Relaxed structures: Pb2Cd2SSe3

In Pb2Cd2SSe3, every Cd atom was replaced by Mg, Zn or Hg. Each began in the structure of Pb2Cd2SSe3, and the atoms and the lattice relaxed within its symmetry.

Pb2Cd2SSe3 (P3m1), unstable to distortion according to a learned potential, relaxed in HSE06 (VASP):
{"group": "P3m1", "cell": {"a": 4.298, "c": 16.401}, "sites": [["Cd", "1c", "2/3", "1/3", 0.2541], ["Cd", "1c", "2/3", "1/3", 0.7451], ["Pb", "1b", "1/3", "2/3", 0.0011], ["Pb", "1b", "1/3", "2/3", 0.5097], ["S", "1b", "1/3", "2/3", 0.7042], ["Se", "1b", "1/3", "2/3", 0.2013], ["Se", "1c", "2/3", "1/3", 0.4223], ["Se", "1c", "2/3", "1/3", 0.9139]]}

Pb2Cd2SSe3 (P3m1), unstable to distortion according to a learned potential, relaxed in PBEsol (VASP):
{"group": "P3m1", "cell": {"a": 4.249, "c": 16.198}, "sites": [["Cd", "1c", "2/3", "1/3", 0.2549], ["Cd", "1c", "2/3", "1/3", 0.7451], ["Pb", "1b", "1/3", "2/3", 0.0025], ["Pb", "1b", "1/3", "2/3", 0.5116], ["S", "1b", "1/3", "2/3", 0.7034], ["Se", "1b", "1/3", "2/3", 0.1999], ["Se", "1c", "2/3", "1/3", 0.4216], ["Se", "1c", "2/3", "1/3", 0.9127]]}

Pb2Cd2SSe3 (P3m1), unstable to distortion according to a learned potential, relaxed in r2SCAN (VASP):
{"group": "P3m1", "cell": {"a": 4.282, "c": 16.411}, "sites": [["Cd", "1c", "2/3", "1/3", 0.2547], ["Cd", "1c", "2/3", "1/3", 0.7451], ["Pb", "1b", "1/3", "2/3", 0.0016], ["Pb", "1b", "1/3", "2/3", 0.5106], ["S", "1b", "1/3", "2/3", 0.704], ["Se", "1b", "1/3", "2/3", 0.201], ["Se", "1c", "2/3", "1/3", 0.4217], ["Se", "1c", "2/3", "1/3", 0.9129]]}

Pb2Mg2SSe3 (P3m1), unstable to distortion according to a learned potential, relaxed in HSE06 (VASP):
{"group": "P3m1", "cell": {"a": 4.191, "c": 16.322}, "sites": [["Mg", "1c", "2/3", "1/3", 0.253], ["Mg", "1c", "2/3", "1/3", 0.7447], ["Pb", "1b", "1/3", "2/3", 0.0014], ["Pb", "1b", "1/3", "2/3", 0.5097], ["S", "1b", "1/3", "2/3", 0.709], ["Se", "1b", "1/3", "2/3", 0.2061], ["Se", "1c", "2/3", "1/3", 0.4179], ["Se", "1c", "2/3", "1/3", 0.9099]]}

Pb2Mg2SSe3 (P3m1), unstable to distortion according to a learned potential, relaxed in PBEsol (VASP):
{"group": "P3m1", "cell": {"a": 4.172, "c": 16.102}, "sites": [["Mg", "1c", "2/3", "1/3", 0.2533], ["Mg", "1c", "2/3", "1/3", 0.7443], ["Pb", "1b", "1/3", "2/3", 0.0031], ["Pb", "1b", "1/3", "2/3", 0.512], ["S", "1b", "1/3", "2/3", 0.7073], ["Se", "1b", "1/3", "2/3", 0.2037], ["Se", "1c", "2/3", "1/3", 0.4184], ["Se", "1c", "2/3", "1/3", 0.9097]]}

Pb2Mg2SSe3 (P3m1), unstable to distortion according to a learned potential, relaxed in r2SCAN (VASP):
{"group": "P3m1", "cell": {"a": 4.18, "c": 16.317}, "sites": [["Mg", "1c", "2/3", "1/3", 0.2531], ["Mg", "1c", "2/3", "1/3", 0.7448], ["Pb", "1b", "1/3", "2/3", 0.0021], ["Pb", "1b", "1/3", "2/3", 0.5104], ["S", "1b", "1/3", "2/3", 0.709], ["Se", "1b", "1/3", "2/3", 0.206], ["Se", "1c", "2/3", "1/3", 0.4172], ["Se", "1c", "2/3", "1/3", 0.9092]]}

Pb2Zn2SSe3 (P3m1), unstable to distortion according to a learned potential, relaxed in HSE06 (VASP):
{"group": "P3m1", "cell": {"a": 4.022, "c": 16.724}, "sites": [["Pb", "1b", "1/3", "2/3", 0.5071], ["Pb", "1b", "1/3", "2/3", 0.9995], ["S", "1b", "1/3", "2/3", 0.7153], ["Se", "1b", "1/3", "2/3", 0.2128], ["Se", "1c", "2/3", "1/3", 0.4128], ["Se", "1c", "2/3", "1/3", 0.9054], ["Zn", "1c", "2/3", "1/3", 0.254], ["Zn", "1c", "2/3", "1/3", 0.7449]]}

Pb2Zn2SSe3 (P3m1), unstable to distortion according to a learned potential, relaxed in PBEsol (VASP):
{"group": "P3m1", "cell": {"a": 3.974, "c": 16.346}, "sites": [["Pb", "1b", "1/3", "2/3", 0.002], ["Pb", "1b", "1/3", "2/3", 0.5101], ["S", "1b", "1/3", "2/3", 0.7138], ["Se", "1b", "1/3", "2/3", 0.2106], ["Se", "1c", "2/3", "1/3", 0.4113], ["Se", "1c", "2/3", "1/3", 0.9036], ["Zn", "1c", "2/3", "1/3", 0.2551], ["Zn", "1c", "2/3", "1/3", 0.7453]]}

Pb2Zn2SSe3 (P3m1), unstable to distortion according to a learned potential, relaxed in r2SCAN (VASP):
{"group": "P3m1", "cell": {"a": 3.999, "c": 16.631}, "sites": [["Pb", "1b", "1/3", "2/3", 0.0004], ["Pb", "1b", "1/3", "2/3", 0.5079], ["S", "1b", "1/3", "2/3", 0.7154], ["Se", "1b", "1/3", "2/3", 0.2125], ["Se", "1c", "2/3", "1/3", 0.4114], ["Se", "1c", "2/3", "1/3", 0.9041], ["Zn", "1c", "2/3", "1/3", 0.2544], ["Zn", "1c", "2/3", "1/3", 0.7456]]}

Pb2Hg2SSe3 (P3m1), unstable to distortion according to a learned potential, relaxed in HSE06 (VASP):
{"group": "P3m1", "cell": {"a": 4.303, "c": 16.644}, "sites": [["Hg", "1c", "2/3", "1/3", 0.2532], ["Hg", "1c", "2/3", "1/3", 0.743], ["Pb", "1b", "1/3", "2/3", 0.0001], ["Pb", "1b", "1/3", "2/3", 0.5087], ["S", "1b", "1/3", "2/3", 0.7061], ["Se", "1b", "1/3", "2/3", 0.2029], ["Se", "1c", "2/3", "1/3", 0.4231], ["Se", "1c", "2/3", "1/3", 0.9146]]}

Pb2Hg2SSe3 (P3m1), unstable to distortion according to a learned potential, relaxed in r2SCAN (VASP):
{"group": "P3m1", "cell": {"a": 4.298, "c": 16.615}, "sites": [["Hg", "1c", "2/3", "1/3", 0.2539], ["Hg", "1c", "2/3", "1/3", 0.7427], ["Pb", "1b", "1/3", "2/3", 0.0007], ["Pb", "1b", "1/3", "2/3", 0.5099], ["S", "1b", "1/3", "2/3", 0.7056], ["Se", "1b", "1/3", "2/3", 0.202], ["Se", "1c", "2/3", "1/3", 0.423], ["Se", "1c", "2/3", "1/3", 0.9139]]}

Pb2Mg2SSe3 (P3m1), held on the lattice of Pb2Cd2SSe3, relaxed in HSE06 (VASP):
{"group": "P3m1", "cell": {"a": 4.298, "c": 16.401}, "sites": [["Mg", "1c", "2/3", "1/3", 0.2523], ["Mg", "1c", "2/3", "1/3", 0.7445], ["Pb", "1b", "1/3", "2/3", 0.5073], ["Pb", "1b", "1/3", "2/3", 0.9991], ["S", "1b", "1/3", "2/3", 0.7102], ["Se", "1b", "1/3", "2/3", 0.2082], ["Se", "1c", "2/3", "1/3", 0.419], ["Se", "1c", "2/3", "1/3", 0.911]]}

Pb2Mg2SSe3 (P3m1), held on the lattice of Pb2Cd2SSe3, relaxed in PBEsol (VASP):
{"group": "P3m1", "cell": {"a": 4.249, "c": 16.198}, "sites": [["Mg", "1c", "2/3", "1/3", 0.2527], ["Mg", "1c", "2/3", "1/3", 0.7441], ["Pb", "1b", "1/3", "2/3", 0.0015], ["Pb", "1b", "1/3", "2/3", 0.5102], ["S", "1b", "1/3", "2/3", 0.708], ["Se", "1b", "1/3", "2/3", 0.2052], ["Se", "1c", "2/3", "1/3", 0.4192], ["Se", "1c", "2/3", "1/3", 0.9107]]}

Pb2Mg2SSe3 (P3m1), held on the lattice of Pb2Cd2SSe3, relaxed in r2SCAN (VASP):
{"group": "P3m1", "cell": {"a": 4.282, "c": 16.411}, "sites": [["Mg", "1c", "2/3", "1/3", 0.2524], ["Mg", "1c", "2/3", "1/3", 0.7445], ["Pb", "1b", "1/3", "2/3", 0.5081], ["Pb", "1b", "1/3", "2/3", 0.9999], ["S", "1b", "1/3", "2/3", 0.7102], ["Se", "1b", "1/3", "2/3", 0.2082], ["Se", "1c", "2/3", "1/3", 0.4182], ["Se", "1c", "2/3", "1/3", 0.9103]]}
